Relaxed structures: MoVTe4

In MoVTe4, one V atom in 6 was replaced by Al, In or Sb. All runs used one cell of 36 atoms, in which the atoms and the lattice relaxed.

MoVTe4 (P-3m1), spin-polarized, relaxed in r2SCAN+rVV10 (our DFT code):
{"group": "P-3m1", "cell": {"a": 3.571, "c": 28.152}, "sites": [["Mo", "2d", "1/3", "2/3", 0.3746], ["Te", "2d", "1/3", "2/3", 0.0629], ["Te", "2d", "1/3", "2/3", 0.1867], ["Te", "2d", "1/3", "2/3", 0.5621], ["Te", "2d", "1/3", "2/3", 0.6888], ["V", "2d", "1/3", "2/3", 0.8752]]}

MoVTe4 (P-3m1), spin-polarized, relaxed in rVV10 (our DFT code):
{"group": "P-3m1", "cell": {"a": 3.623, "c": 28.146}, "sites": [["Mo", "2d", "1/3", "2/3", 0.6256], ["Te", "2d", "1/3", "2/3", 0.3098], ["Te", "2d", "1/3", "2/3", 0.4389], ["Te", "2d", "1/3", "2/3", 0.8129], ["Te", "2d", "1/3", "2/3", 0.9383], ["V", "2d", "1/3", "2/3", 0.1244]]}

MoVTe4 (P-3m1), spin-polarized, relaxed in optPBE-vdW (VASP):
{"group": "P-3m1", "cell": {"a": 3.609, "c": 28.754}, "sites": [["Mo", "2d", "1/3", "2/3", 0.6254], ["Te", "2d", "1/3", "2/3", 0.3117], ["Te", "2d", "1/3", "2/3", 0.4374], ["Te", "2d", "1/3", "2/3", 0.8139], ["Te", "2d", "1/3", "2/3", 0.9365], ["V", "2d", "1/3", "2/3", 0.1248]]}

Al substituting for V in MoVTe4 (P-3m1), 1 in 6, spin-polarized, relaxed in r2SCAN+rVV10 (our DFT code):
{"group": "P31m", "cell": {"a": 6.218, "c": 28.119}, "sites": [["Al", "1a", 0, 0, 0.1248], ["Mo", "1a", 0, 0, 0.6248], ["Mo", "2b", "1/3", "2/3", 0.6248], ["Mo", "3c", 0, 0.3332, 0.3763], ["Te", "1a", 0, 0, 0.3129], ["Te", "1a", 0, 0, 0.4393], ["Te", "1a", 0, 0, 0.8123], ["Te", "1a", 0, 0, 0.9359], ["Te", "2b", "1/3", "2/3", 0.313], ["Te", "2b", "1/3", "2/3", 0.4393], ["Te", "2b", "1/3", "2/3", 0.8123], ["Te", "2b", "1/3", "2/3", 0.9359], ["Te", "3c", 0, 0.3333, 0.5617], ["Te", "3c", 0, 0.3333, 0.6881], ["Te", "3c", 0, 0.344, 0.1881], ["Te", "3c", 0, 0.3441, 0.0616], ["V", "2b", "1/3", "2/3", 0.1249], ["V", "3c", 0, 0.3332, 0.8741]]}

Al substituting for V in MoVTe4 (P-3m1), 1 in 6, spin-polarized, relaxed in rVV10 (our DFT code):
{"group": "P31m", "cell": {"a": 6.307, "c": 28.159}, "sites": [["Al", "1a", 0, 0, 0.1246], ["Mo", "1a", 0, 0, 0.6252], ["Mo", "2b", "1/3", "2/3", 0.6252], ["Mo", "3c", 0, 0.3334, 0.3758], ["Te", "1a", 0, 0, 0.3114], ["Te", "1a", 0, 0, 0.4399], ["Te", "1a", 0, 0, 0.8119], ["Te", "1a", 0, 0, 0.9371], ["Te", "2b", "1/3", "2/3", 0.3115], ["Te", "2b", "1/3", "2/3", 0.4399], ["Te", "2b", "1/3", "2/3", 0.8119], ["Te", "2b", "1/3", "2/3", 0.937], ["Te", "3c", 0, 0.3333, 0.5611], ["Te", "3c", 0, 0.3333, 0.6895], ["Te", "3c", 0, 0.3459, 0.0606], ["Te", "3c", 0, 0.3459, 0.1886], ["V", "2b", "1/3", "2/3", 0.1246], ["V", "3c", 0, 0.3334, 0.8744]]}

Al substituting for V in MoVTe4 (P-3m1), 1 in 6, spin-polarized, relaxed in optPBE-vdW (VASP):
{"group": "P31m", "cell": {"a": 6.282, "c": 28.774}, "sites": [["Al", "1a", 0, 0, 0.1245], ["Mo", "1a", 0, 0, 0.6254], ["Mo", "2b", "1/3", "2/3", 0.6254], ["Mo", "3c", 0, 0.3334, 0.3758], ["Te", "1a", 0, 0, 0.3131], ["Te", "1a", 0, 0, 0.4383], ["Te", "1a", 0, 0, 0.8132], ["Te", "1a", 0, 0, 0.9355], ["Te", "2b", "1/3", "2/3", 0.3131], ["Te", "2b", "1/3", "2/3", 0.4383], ["Te", "2b", "1/3", "2/3", 0.8132], ["Te", "2b", "1/3", "2/3", 0.9354], ["Te", "3c", 0, 0.3333, 0.5628], ["Te", "3c", 0, "1/3", 0.688], ["Te", "3c", 0, 0.3463, 0.1872], ["Te", "3c", 0, 0.3464, 0.0619], ["V", "2b", "1/3", "2/3", 0.1246], ["V", "3c", 0, 0.3333, 0.8743]]}

In substituting for V in MoVTe4 (P-3m1), 1 in 6, spin-polarized, relaxed in r2SCAN+rVV10 (our DFT code):
{"group": "P31m", "cell": {"a": 6.228, "c": 28.304}, "sites": [["In", "1a", 0, 0, 0.1249], ["Mo", "1a", 0, 0, 0.6252], ["Mo", "2b", "1/3", "2/3", 0.6252], ["Mo", "3c", 0, 0.3323, 0.3776], ["Te", "1a", 0, 0, 0.3144], ["Te", "1a", 0, 0, 0.4404], ["Te", "1a", 0, 0, 0.8112], ["Te", "1a", 0, 0, 0.9343], ["Te", "2b", "1/3", "2/3", 0.315], ["Te", "2b", "1/3", "2/3", 0.4402], ["Te", "2b", "1/3", "2/3", 0.8113], ["Te", "2b", "1/3", "2/3", 0.9338], ["Te", "3c", 0, 0.3333, 0.688], ["Te", "3c", 0, 0.3333, 0.5625], ["Te", "3c", 0, 0.3664, 0.0583], ["Te", "3c", 0, 0.3679, 0.191], ["V", "2b", "1/3", "2/3", 0.1245], ["V", "3c", 0, 0.3328, 0.8726]]}

In substituting for V in MoVTe4 (P-3m1), 1 in 6, spin-polarized, relaxed in rVV10 (our DFT code):
{"group": "P31m", "cell": {"a": 6.338, "c": 28.195}, "sites": [["In", "1a", 0, 0, 0.1266], ["Mo", "1a", 0, 0, 0.6255], ["Mo", "2b", "1/3", "2/3", 0.6254], ["Mo", "3c", 0, 0.332, 0.3768], ["Te", "1a", 0, 0, 0.3122], ["Te", "1a", 0, 0, 0.4408], ["Te", "1a", 0, 0, 0.8113], ["Te", "1a", 0, 0, 0.9363], ["Te", "2b", "1/3", "2/3", 0.3131], ["Te", "2b", "1/3", "2/3", 0.4405], ["Te", "2b", "1/3", "2/3", 0.8114], ["Te", "2b", "1/3", "2/3", 0.9358], ["Te", "3c", 0, 0.3334, 0.5616], ["Te", "3c", 0, 0.3334, 0.6895], ["Te", "3c", 0, 0.3642, 0.0578], ["Te", "3c", 0, 0.3758, 0.1906], ["V", "2b", "1/3", "2/3", 0.1225], ["V", "3c", 0, 0.3327, 0.8736]]}

In substituting for V in MoVTe4 (P-3m1), 1 in 6, spin-polarized, relaxed in optPBE-vdW (VASP):
{"group": "P31m", "cell": {"a": 6.311, "c": 28.828}, "sites": [["In", "1a", 0, 0, 0.125], ["Mo", "1a", 0, 0, 0.6256], ["Mo", "2b", "1/3", "2/3", 0.6256], ["Mo", "3c", 0, 0.3324, 0.3765], ["Te", "1a", 0, 0, 0.3138], ["Te", "1a", 0, 0, 0.4389], ["Te", "1a", 0, 0, 0.8128], ["Te", "1a", 0, 0, 0.9348], ["Te", "2b", "1/3", "2/3", 0.3144], ["Te", "2b", "1/3", "2/3", 0.4387], ["Te", "2b", "1/3", "2/3", 0.8129], ["Te", "2b", "1/3", "2/3", 0.9344], ["Te", "3c", 0, 0.3334, 0.6879], ["Te", "3c", 0, 0.3334, 0.5634], ["Te", "3c", 0, 0.3678, 0.0594], ["Te", "3c", 0, 0.3723, 0.1891], ["V", "2b", "1/3", "2/3", 0.1237], ["V", "3c", 0, 0.3328, 0.8736]]}

Sb substituting for V in MoVTe4 (P-3m1), 1 in 6, spin-polarized, relaxed in r2SCAN+rVV10 (our DFT code) (doubtful):
{"group": "P31m", "cell": {"a": 6.255, "c": 28.141}, "sites": [["Mo", "1a", 0, 0, 0.6253], ["Mo", "2b", "1/3", "2/3", 0.6253], ["Mo", "3c", 0, 0.3325, 0.3765], ["Sb", "1a", 0, 0, 0.1245], ["Te", "1a", 0, 0, 0.3132], ["Te", "1a", 0, 0, 0.4395], ["Te", "1a", 0, 0, 0.812], ["Te", "1a", 0, 0, 0.9354], ["Te", "2b", "1/3", "2/3", 0.3138], ["Te", "2b", "1/3", "2/3", 0.4393], ["Te", "2b", "1/3", "2/3", 0.8121], ["Te", "2b", "1/3", "2/3", 0.9348], ["Te", "3c", 0, 0.3333, 0.5624], ["Te", "3c", 0, 0.3334, 0.6882], ["Te", "3c", 0, 0.3721, 0.1905], ["Te", "3c", 0, 0.3729, 0.0588], ["V", "2b", "1/3", "2/3", 0.1247], ["V", "3c", 0, 0.3327, 0.8735]]}

Sb substituting for V in MoVTe4 (P-3m1), 1 in 6, spin-polarized, relaxed in rVV10 (our DFT code):
{"group": "P31m", "cell": {"a": 6.351, "c": 28.176}, "sites": [["Mo", "1a", 0, 0, 0.6254], ["Mo", "2b", "1/3", "2/3", 0.6254], ["Mo", "3c", 0, 0.3322, 0.3765], ["Sb", "1a", 0, 0, 0.1243], ["Te", "1a", 0, 0, 0.312], ["Te", "1a", 0, 0, 0.4405], ["Te", "1a", 0, 0, 0.8113], ["Te", "1a", 0, 0, 0.9363], ["Te", "2b", "1/3", "2/3", 0.3128], ["Te", "2b", "1/3", "2/3", 0.4402], ["Te", "2b", "1/3", "2/3", 0.8114], ["Te", "2b", "1/3", "2/3", 0.9355], ["Te", "3c", 0, 0.3334, 0.6894], ["Te", "3c", 0, 0.3334, 0.5616], ["Te", "3c", 0, 0.3747, 0.1911], ["Te", "3c", 0, 0.3757, 0.0578], ["V", "2b", "1/3", "2/3", 0.1246], ["V", "3c", 0, 0.3325, 0.8736]]}

Sb substituting for V in MoVTe4 (P-3m1), 1 in 6, spin-polarized, relaxed in optPBE-vdW (VASP):
{"group": "P31m", "cell": {"a": 6.325, "c": 28.801}, "sites": [["Mo", "1a", 0, 0, 0.6256], ["Mo", "2b", "1/3", "2/3", 0.6256], ["Mo", "3c", 0, 0.3326, 0.3762], ["Sb", "1a", 0, 0, 0.1243], ["Te", "1a", 0, 0, 0.3136], ["Te", "1a", 0, 0, 0.4385], ["Te", "1a", 0, 0, 0.813], ["Te", "1a", 0, 0, 0.9349], ["Te", "2b", "1/3", "2/3", 0.3141], ["Te", "2b", "1/3", "2/3", 0.4384], ["Te", "2b", "1/3", "2/3", 0.813], ["Te", "2b", "1/3", "2/3", 0.9344], ["Te", "3c", 0, 0.3333, 0.5634], ["Te", "3c", 0, 0.3333, 0.6879], ["Te", "3c", 0, 0.375, 0.1895], ["Te", "3c", 0, 0.3757, 0.0593], ["V", "2b", "1/3", "2/3", 0.1245], ["V", "3c", 0, 0.3327, 0.8738]]}
